Relaxed structures: NbMoSi

In NbMoSi, one Si atom in 9 (9-fold site) was replaced by Ga or Sb. All runs used one cell of 27 atoms, in which the atoms and the lattice relaxed.

NbMoSi (P31m), relaxed in r2SCAN (our DFT code):
{"group": "P31m", "cell": {"a": 6.918, "c": 3.337}, "sites": [["Mo", "3c", 0, 0.2585, 0.4999], ["Nb", "3c", 0, 0.5968, 0.0001], ["Si", "1a", 0, 0, 0.9999], ["Si", "2b", "1/3", "2/3", 0.5001]]}

NbMoSi (started in P31m), relaxed in PBEsol (our DFT code):
{"group": "P-62m", "cell": {"a": 6.889, "c": 3.31}, "sites": [["Mo", "3f", 0, 0.2588, 0], ["Nb", "3g", 0, 0.5975, 0.5], ["Si", "1b", 0, 0, 0.5], ["Si", "2c", "1/3", "2/3", 0]]}

NbMoSi (P31m), relaxed in BEEF-vdW (VASP):
{"group": "P31m", "cell": {"a": 6.947, "c": 3.343}, "sites": [["Mo", "3c", 0, 0.7413, 0.5001], ["Nb", "3c", 0, 0.4029, 0.9999], ["Si", "1a", 0, 0, 0.0001], ["Si", "2b", "1/3", "2/3", 0.5]]}

NbMoSi (started in P31m), relaxed in HSE06 (our DFT code):
{"group": "P-62m", "cell": {"a": 6.89, "c": 3.319}, "sites": [["Mo", "3f", 0, 0.7412, 0], ["Nb", "3g", 0, 0.4034, 0.5], ["Si", "1b", 0, 0, 0.5], ["Si", "2c", "1/3", "2/3", 0]]}

Ga substituting for Si (9-fold site) in NbMoSi (P31m), 1 in 9, relaxed in r2SCAN (our DFT code):
{"group": "R3", "cell": {"a": 12.014, "c": 10.006}, "sites": [["Ga", "3a", 0, 0, 0.8339], ["Mo", "9b", 0.1713, 0.7553, 0.4998], ["Mo", "9b", 0.1726, 0.7529, 0.8331], ["Mo", "9b", 0.173, 0.7536, 0.167], ["Nb", "9b", 0.0636, 0.1973, 0.3334], ["Nb", "9b", 0.0651, 0.2025, 0.6664], ["Nb", "9b", 0.0654, 0.2031, 0.0002], ["Si", "3a", 0, 0, 0.1627], ["Si", "3a", 0, 0, 0.5037], ["Si", "9b", 0.0004, 0.6668, 0], ["Si", "9b", 0.0005, 0.3333, 0.1667]]}

Ga substituting for Si (9-fold site) in NbMoSi (P31m), 1 in 9, relaxed in PBEsol (our DFT code):
{"group": "R3", "cell": {"a": 11.962, "c": 9.926}, "sites": [["Ga", "3a", 0, 0, 0.1674], ["Mo", "9b", 0.1716, 0.7554, 0.8331], ["Mo", "9b", 0.1729, 0.753, 0.1664], ["Mo", "9b", 0.1732, 0.7536, 0.5004], ["Nb", "9b", 0.064, 0.1973, 0.6667], ["Nb", "9b", 0.0655, 0.2024, 0.9998], ["Nb", "9b", 0.0659, 0.2034, 0.3335], ["Si", "3a", 0, 0, 0.4958], ["Si", "3a", 0, 0, 0.837], ["Si", "9b", 0.0004, 0.6668, 0.3333], ["Si", "9b", 0.0005, 0.3335, 0.5]]}

Ga substituting for Si (9-fold site) in NbMoSi (P31m), 1 in 9, relaxed in BEEF-vdW (VASP):
{"group": "R3", "cell": {"a": 12.068, "c": 10.027}, "sites": [["Ga", "3a", 0, 0, 0.8339], ["Mo", "9b", 0.1713, 0.7554, 0.4998], ["Mo", "9b", 0.1728, 0.7529, 0.8331], ["Mo", "9b", 0.1731, 0.7536, 0.1671], ["Nb", "9b", 0.0637, 0.1972, 0.3334], ["Nb", "9b", 0.0655, 0.203, 0.6662], ["Nb", "9b", 0.0658, 0.2036, 0.0004], ["Si", "3a", 0, 0, 0.1624], ["Si", "3a", 0, 0, 0.5039], ["Si", "9b", 0, 0.3338, 0.8333], ["Si", "9b", 0.0005, 0.6668, 0]]}

Ga substituting for Si (9-fold site) in NbMoSi (P31m), 1 in 9, relaxed in HSE06 (our DFT code):
{"group": "R3", "cell": {"a": 11.969, "c": 9.948}, "sites": [["Ga", "3a", 0, 0, 0.1673], ["Mo", "9b", 0.1715, 0.7555, 0.8332], ["Mo", "9b", 0.1728, 0.753, 0.1665], ["Mo", "9b", 0.1733, 0.7537, 0.5002], ["Nb", "9b", 0.0635, 0.1973, 0.6667], ["Nb", "9b", 0.065, 0.2027, 0.9998], ["Nb", "9b", 0.0657, 0.2035, 0.3336], ["Si", "3a", 0, 0, 0.4959], ["Si", "3a", 0, 0, 0.8371], ["Si", "9b", 0, 0.667, 0.6666], ["Si", "9b", 0.0005, 0.3334, 0.5]]}

Sb substituting for Si (9-fold site) in NbMoSi (P31m), 1 in 9, relaxed in r2SCAN (our DFT code):
{"group": "R3", "cell": {"a": 12.087, "c": 10.043}, "sites": [["Mo", "9b", 0.1686, 0.7568, 0.5003], ["Mo", "9b", 0.1721, 0.752, 0.8323], ["Mo", "9b", 0.1731, 0.754, 0.1673], ["Nb", "9b", 0.0644, 0.1981, 0.3335], ["Nb", "9b", 0.0687, 0.2098, 0.6628], ["Nb", "9b", 0.0692, 0.2105, 0.0037], ["Sb", "3a", 0, 0, 0.8341], ["Si", "3a", 0, 0, 0.1656], ["Si", "3a", 0, 0, 0.5004], ["Si", "9b", 0.0002, 0.6683, 0.3333], ["Si", "9b", 0.0006, 0.3336, 0.8333]]}

Sb substituting for Si (9-fold site) in NbMoSi (P31m), 1 in 9, relaxed in PBEsol (our DFT code):
{"group": "R3", "cell": {"a": 12.035, "c": 9.957}, "sites": [["Mo", "9b", 0.1688, 0.7567, 0.5002], ["Mo", "9b", 0.1723, 0.752, 0.8322], ["Mo", "9b", 0.1732, 0.7539, 0.1675], ["Nb", "9b", 0.0647, 0.1981, 0.3335], ["Nb", "9b", 0.0691, 0.2094, 0.6629], ["Nb", "9b", 0.0694, 0.2102, 0.0037], ["Sb", "3a", 0, 0, 0.8342], ["Si", "3a", 0, 0, 0.1652], ["Si", "3a", 0, 0, 0.5007], ["Si", "9b", 0.0005, 0.3336, 0.8333], ["Si", "9b", 0.0017, 0.6667, 0]]}

Sb substituting for Si (9-fold site) in NbMoSi (P31m), 1 in 9, relaxed in BEEF-vdW (VASP):
{"group": "R3", "cell": {"a": 12.14, "c": 10.059}, "sites": [["Mo", "9b", 0.1686, 0.7567, 0.8335], ["Mo", "9b", 0.1722, 0.7519, 0.1656], ["Mo", "9b", 0.1732, 0.754, 0.5008], ["Nb", "9b", 0.0644, 0.1979, 0.6668], ["Nb", "9b", 0.0689, 0.2097, 0.9961], ["Nb", "9b", 0.0694, 0.2105, 0.3372], ["Sb", "3a", 0, 0, 0.1675], ["Si", "3a", 0, 0, 0.4984], ["Si", "3a", 0, 0, 0.8342], ["Si", "9b", 0.0006, 0.3336, 0.1667], ["Si", "9b", 0.0017, 0.6667, 0.3333]]}

Sb substituting for Si (9-fold site) in NbMoSi (P31m), 1 in 9, relaxed in HSE06 (our DFT code):
{"group": "R3", "cell": {"a": 12.036, "c": 9.986}, "sites": [["Mo", "9b", 0.1689, 0.757, 0.8338], ["Mo", "9b", 0.1723, 0.7521, 0.1658], ["Mo", "9b", 0.1734, 0.7543, 0.5005], ["Nb", "9b", 0.0647, 0.1983, 0.6669], ["Nb", "9b", 0.0688, 0.2101, 0.9962], ["Nb", "9b", 0.0692, 0.2107, 0.3368], ["Sb", "3a", 0, 0, 0.1673], ["Si", "3a", 0, 0, 0.4992], ["Si", "3a", 0, 0, 0.8334], ["Si", "9b", 0.0003, 0.6683, 0.6667], ["Si", "9b", 0.0006, 0.3337, 0.1666]]}
